Relaxed structures: K2H2Te

In K2H2Te, every K atom was replaced by Na or Cs. Each began in the structure of K2H2Te, and the atoms and the lattice relaxed within its symmetry.

K2H2Te (C2/c), relaxed in PBEsol (our DFT code):
{"group": "C2/c", "cell": {"a": 10.057, "b": 5.683, "c": 9.926, "beta": 110.94}, "sites": [["H", "8f", 0.2228, 0.2975, 0.4801], ["K", "8f", 0.1265, 0.2336, 0.1267], ["Te", "4e", 0, 0.2725, 0.75]]}

K2H2Te (C2/c), relaxed in r2SCAN (our DFT code):
{"group": "C2/c", "cell": {"a": 10.177, "b": 5.76, "c": 10.025, "beta": 110.59}, "sites": [["H", "8f", 0.2229, 0.2948, 0.4819], ["K", "8f", 0.1269, 0.235, 0.127], ["Te", "4e", 0, 0.2693, 0.75]]}

K2H2Te (C2/c), relaxed in PBEsol+D3(BJ) (GPAW):
{"group": "C2/c", "cell": {"a": 9.86, "b": 5.525, "c": 9.622, "beta": 110.94}, "sites": [["H", "8f", 0.2199, 0.2969, 0.4811], ["K", "8f", 0.1285, 0.2277, 0.1281], ["Te", "4e", 0, 0.2774, 0.75]]}

K2H2Te (C2/c), relaxed in AM05 (SIESTA):
{"group": "C2/c", "cell": {"a": 10.217, "b": 5.776, "c": 10.119, "beta": 111.08}, "sites": [["H", "8f", 0.2225, 0.299, 0.4788], ["K", "8f", 0.1261, 0.2351, 0.1261], ["Te", "4e", 0, 0.2729, 0.75]]}

Na2H2Te (C2/c), relaxed in PBEsol (our DFT code):
{"group": "C2/c", "cell": {"a": 9.069, "b": 5.139, "c": 8.968, "beta": 110.71}, "sites": [["H", "8f", 0.2201, 0.3028, 0.4775], ["Na", "8f", 0.1264, 0.2355, 0.1266], ["Te", "4e", 0, 0.2688, 0.75]]}

Na2H2Te (C2/c), relaxed in r2SCAN (our DFT code):
{"group": "C2/c", "cell": {"a": 9.125, "b": 5.183, "c": 9.04, "beta": 110.47}, "sites": [["H", "8f", 0.2212, 0.3007, 0.4782], ["Na", "8f", 0.1262, 0.238, 0.1263], ["Te", "4e", 0, 0.2652, 0.75]]}

Na2H2Te (C2/c), relaxed in PBEsol+D3(BJ) (GPAW):
{"group": "C2/c", "cell": {"a": 8.872, "b": 5.012, "c": 8.741, "beta": 110.72}, "sites": [["H", "8f", 0.2182, 0.3033, 0.4771], ["Na", "8f", 0.1272, 0.2328, 0.1271], ["Te", "4e", 0, 0.2703, 0.75]]}

Na2H2Te (C2/c), relaxed in AM05 (SIESTA):
{"group": "C2/c", "cell": {"a": 9.154, "b": 5.177, "c": 9.06, "beta": 110.91}, "sites": [["H", "8f", 0.2193, 0.3046, 0.476], ["Na", "8f", 0.126, 0.2353, 0.1263], ["Te", "4e", 0, 0.2702, 0.75]]}

Cs2H2Te (C2/c), relaxed in HSE06 (our DFT code):
{"group": "C2/c", "cell": {"a": 11.109, "b": 6.309, "c": 10.979, "beta": 110.72}, "sites": [["Cs", "8f", 0.1263, 0.2354, 0.1269], ["H", "8f", 0.2261, 0.2924, 0.4841], ["Te", "4e", 0, 0.2696, 0.75]]}

Cs2H2Te (C2/c), relaxed in PBEsol (our DFT code):
{"group": "C2/c", "cell": {"a": 10.895, "b": 6.144, "c": 10.758, "beta": 111.09}, "sites": [["Cs", "8f", 0.1267, 0.2327, 0.1267], ["H", "8f", 0.2248, 0.2936, 0.4814], ["Te", "4e", 0, 0.2734, 0.75]]}

Cs2H2Te (C2/c), relaxed in r2SCAN (our DFT code):
{"group": "C2/c", "cell": {"a": 11.1, "b": 6.289, "c": 10.945, "beta": 110.86}, "sites": [["Cs", "8f", 0.1266, 0.2334, 0.1272], ["H", "8f", 0.2261, 0.2925, 0.4838], ["Te", "4e", 0, 0.2714, 0.75]]}
